Relaxed structures: VWN2Se2

Biaxial strain was applied to VWN2Se2 in the (001) plane. Positive strain is tensile. The atoms and the rest of the lattice relaxed, so that the only stress is the imposed one.

VWN2Se2 (P4/mmm), -3% biaxial strain in the (001) plane, spin-polarized, relaxed in PBE+D3(BJ) (VASP):
{"group": "P4/mmm", "cell": {"a": 3.909, "c": 5.276}, "sites": [["N", "2f", 0, 0.5, 0], ["Se", "1b", 0, 0, 0.5], ["Se", "1d", 0.5, 0.5, 0.5], ["V", "1c", 0.5, 0.5, 0], ["W", "1a", 0, 0, 0]]}

VWN2Se2 (P4/mmm), -1.5% biaxial strain in the (001) plane, spin-polarized, relaxed in PBE+D3(BJ) (VASP):
{"group": "P4/mmm", "cell": {"a": 3.969, "c": 5.229}, "sites": [["N", "2f", 0, 0.5, 0], ["Se", "1b", 0, 0, 0.5], ["Se", "1d", 0.5, 0.5, 0.5], ["V", "1c", 0.5, 0.5, 0], ["W", "1a", 0, 0, 0]]}

VWN2Se2 (P4/mmm), +1.5% biaxial strain in the (001) plane, spin-polarized, relaxed in PBE+D3(BJ) (VASP):
{"group": "P4/mmm", "cell": {"a": 4.09, "c": 5.151}, "sites": [["N", "2f", 0, 0.5, 0], ["Se", "1b", 0, 0, 0.5], ["Se", "1d", 0.5, 0.5, 0.5], ["V", "1c", 0.5, 0.5, 0], ["W", "1a", 0, 0, 0]]}

VWN2Se2 (P4/mmm), +3% biaxial strain in the (001) plane, spin-polarized, relaxed in PBE+D3(BJ) (VASP):
{"group": "P4/mmm", "cell": {"a": 4.15, "c": 5.121}, "sites": [["N", "2f", 0, 0.5, 0], ["Se", "1b", 0, 0, 0.5], ["Se", "1d", 0.5, 0.5, 0.5], ["V", "1c", 0.5, 0.5, 0], ["W", "1a", 0, 0, 0]]}

VWN2Se2 (P4/mmm), +3% biaxial strain in the (001) plane, other dimensions held, spin-polarized, relaxed in PBE+D3(BJ) (VASP):
{"group": "P4/mmm", "cell": {"a": 4.15, "c": 5.187}, "sites": [["N", "2f", 0, 0.5, 0], ["Se", "1b", 0, 0, 0.5], ["Se", "1d", 0.5, 0.5, 0.5], ["V", "1c", 0.5, 0.5, 0], ["W", "1a", 0, 0, 0]]}
